Crystal record: Au2AgSb (P-6m2)

This crystal was modelled from Au2AgSn (P-6m2; itself made from AuSn by substitution) by replacing Sn by Sb.

How was it computed?
Structure relaxed by PBEsol in the program VASP. Relaxed separately: the machine-learned potential PET-OMat-S.

Computing times, on virtual CPUs of a shared server
Method | k-points | One run
PBEsol (VASP) | 10×10×7 | 43 s on 1 CPU
r2SCAN (VASP) | 10×10×7 | 2.4 min on 1 CPU
PET-OMat-S | n/a | under 1 s on 1 CPU
One run is the wall time to compute the 4-atom cell from scratch, at fixed geometry with those k-points, plus any analysis of its bands, orbitals and charges, which differs between methods.

The density of states is a broadened average over interpolated bands, and can be 20% or more from the value at the Fermi level itself. The Fermi velocity is from interpolated bands, which at times puts it 10 to 20% too low.

Where are the atoms?
Hexagonal, P-6m2 (No. 187), with a = 4.199 Å, c = 5.559 Å
Ag 1f (2/3, 1/3, 1/2)
Sb 1c (1/3, 2/3, 0)
Au 2g (0, 0, 0.254)

What is known of its stability?
At 0 K, PET-OMat-S finds no imaginary vibration in a supercell of 32 atoms. In PBEsol it is unstable against its elements.

What does the calculation predict?
Property | PBEsol | PET-OMat-S
Formation energy (eV/atom) | 0.057 | 0.022
Volume per atom (Å³) | 21.22 | 22.33
Bulk modulus (GPa) | n/a | 84
Density of states at E_F (states/eV per atom) | 0.44 | n/a
Mean Fermi velocity (10⁵ m/s) | 8.4 | n/a

It has no band gap in PBEsol.